MgLi2SnTe4 (I-4)

MgLi2SnTe4 was modelled from MgAg2SnTe4 (I-4) by replacing Ag by Li.

How was it computed?
The geometry is from PBEsol (our DFT code, 420 eV cutoff) under symmetry constraints. Values from the hybrid HSE06 (VASP), the hybrid HISS+SOC (our DFT code) and the machine-learned potential SevenNet-l3i5 follow a separate relaxation.

Computing times, on virtual CPUs of a shared AMD EPYC server
Method | k-points | One run
PBEsol (our DFT code) | 5×5×5 | 40 s on 1 CPU
v2-sregTM (VASP) | 5×5×5 | not given
r2SCAN (VASP) | 5×5×5 | not given
HSE06 (VASP) | 3×3×3 | not given
HISS+SOC (our DFT code) | 3×3×3 | 3.8 min on 4 CPUs
HSE06 (our DFT code) | 3×3×3 | 89 s on 1 CPU
SevenNet-l3i5 | n/a | under 1 s on 1 CPU
One run is the wall time to compute the 8-atom cell from scratch, at fixed geometry with those k-points, plus any analysis of its bands, orbitals and charges, which differs between methods. Semilocal runs correct the energies, forces and stresses of HSE06 (VASP), HISS+SOC (our DFT code) and HSE06 (our DFT code) for a coarse k-mesh, and a single run's time leaves them out.

HISS is a doubly range-separated hybrid on PBE, with exact exchange only at middle range. The HSE06 k-mesh is coarse, which can put its gap about 0.1 eV off.

Where are the atoms?
The crystal is tetragonal, I-4 (No. 82), with a = 6.439 Å, c = 12.422 Å. Its sites are Mg 2b (0, 0, 1/2); Li 2a (0, 0, 0), 2d (1/2, 0, 1/4); Sn 2c (0, 1/2, 1/4); Te 8g (0.244, 0.246, 0.1229). Li has 4 Te at 2.70 to 2.78 Å; Mg has 4 Te at 2.78 Å; Sn has 4 Te at 2.76 Å.

What is known of its stability?
At 0 K, PBEsol finds no imaginary vibration at the zone centre.

What does the calculation predict?
Property | PBEsol | HSE06 | HISS+SOC | SevenNet-l3i5
Band gap (eV) | 1.19 | 2.04 | 2.06 | n/a
Formation energy (eV/atom) | −0.618 | −0.785 | n/a | −0.678
Volume per atom (Å³) | 32.18 | 32.85 | 32.67 | 33.65
Mean static permittivity | 9.2 | n/a | n/a | n/a
Bulk modulus (GPa) | 25 | n/a | n/a | 26
Harmonic-mean hole mass (m_e) | 0.39 | 0.46 | 0.40 | n/a
Long-wavelength refractive index | 2.64 | n/a | n/a | n/a
Shear modulus (GPa) | 9 | n/a | n/a | 9
Debye temperature from elasticity (K) | 151 | n/a | n/a | 156

In PBEsol the gap is indirect; the valence edge is mainly Te p; the conduction edge is mainly Te p and Sn s.